Ba2CrVO6 (Fm-3m)

The starting structure is that of Ba2FeWO6 (I4/mmm), with Fe replaced by Cr, and W replaced by V.

Method
VASP relaxed the atoms and the lattice in PBE+U, with PBE PAW potentials (O, V_pv, Cr_pv, Ba_sv_GW), a 520 eV cutoff, Gaussian smearing of 0.05 eV, U = 3.25 eV on V d, U = 3.7 eV on Cr d and 4×4×3 k-points along the computed cell's own vectors. r2SCAN was run once at that geometry, with no U, from the same starting spins. Its potential for Cr has the 3p shell in the core. The spins are collinear and spin–orbit coupling is left out, so no moment has an orbital part. An atom's moment is the part within a sphere round it, so the atoms' moments needn't add up to the cell's. In a test, such moments on V to Ni lay typically 0.2 to 0.4 μB from measured ordered moments. In a test, a search of spin orders like the one below ended with antiparallel spins for three in four known antiferromagnets, and with parallel ones for seven in eight ferromagnets.

Computing times, on virtual CPUs of a shared server
Method | k-points | Work | Runs | Total CPU time
PBE+U (VASP) | 4×4×3 | 1 cell of 20 atoms, relaxed | 8 | 2.8 h
r2SCAN (VASP) | 4×4×3 | 1 cell of 20 atoms, fixed geometry | 1 | 25 min
A total includes any relaxation, mostly from another method's geometry, and further runs for band edges, spin states, other properties or references, whose cells and meshes can differ.

The PBE+U formation energy is against the pure elements, each relaxed by the same method but with no U on V or Cr. It includes the fitted corrections of Wang et al. (2021) that the Materials Project uses: −0.687 eV for each O, −1.700 eV for each V and −1.999 eV for each Cr. In a test on known compounds, such values lay typically 0.05 eV per atom from measured enthalpies, and over 0.18 in one case of ten. It doesn't show whether the crystal is stable against other compounds.

Structure
The crystal is cubic (Fm-3m). Its 20-atom cell in JSON:
{"lattice_angstrom": [[-2.8207, 2.8207, 3.9891], [2.8207, -2.8207, 3.9891], [5.6415, 5.6415, 0.0]], "species": ["O", "O", "O", "O", "O", "O", "O", "O", "O", "O", "O", "O", "V", "V", "Cr", "Cr", "Ba", "Ba", "Ba", "Ba"], "fractional": [[0.5, 0.5, 0.2579], [0.2421, 0.2421, 0.0], [0.7579, 0.7579, 0.0], [0.0, 0.0, 0.2421], [0.2421, 0.7579, 0.0], [0.7579, 0.2421, 0.0], [0.0, 0.0, 0.7579], [0.7421, 0.7421, 0.5], [0.2579, 0.2579, 0.5], [0.5, 0.5, 0.7421], [0.7421, 0.2579, 0.5], [0.2579, 0.7421, 0.5], [0.0, 0.0, 0.0], [0.5, 0.5, 0.5], [0.5, 0.5, 0.0], [0.0, 0.0, 0.5], [0.0, 0.5, 0.25], [0.5, 0.0, 0.25], [0.5, 0.0, 0.75], [0.0, 0.5, 0.75]]}

Spin moments in μB, in the same order of atoms:
PBE+U: −0.02 −0.01 −0.01 0.02 −0.01 −0.01 0.02 0.01 0.01 −0.02 0.01 0.01 0.02 −0.02 2.85 −2.85 0.00 0.00 0.00 0.00
r2SCAN: −0.02 −0.01 −0.01 0.02 −0.01 −0.01 0.02 0.01 0.01 −0.02 0.01 0.01 0.04 −0.04 2.72 −2.72 0.00 0.00 0.00 0.00

Results
Net spin moment of the 20-atom cell: PBE+U gives 0.00 μB, r2SCAN gives 0.00 μB
Formation energy: PBE+U gives −2.789 eV/atom
Volume: PBE+U gives 12.70 Å³ per atom

In PBE+U the state given has antiparallel spins that cancel, and a gap at the computed k-points. Its spins started with sizes of 4 μB on Cr. The cell was doubled to hold this order. The crystal was first relaxed from a start with parallel spins, and two other patterns of signs were then tried at that geometry. The lower lay 20 meV per atom of Cr below the first state, so it was relaxed in its turn and is the one given. The first had parallel spins, with a net moment of 6.00 μB for this cell. An order that wasn't tried may lie lower. The relaxation kept the symmetry of the atoms and their starting spins. Any distortions of under 0.02 Å were then averaged out. The crystal started in the space group I4/mmm and ended in Fm-3m. That change may belong to this one state at 0 K, and need not be seen in a sample.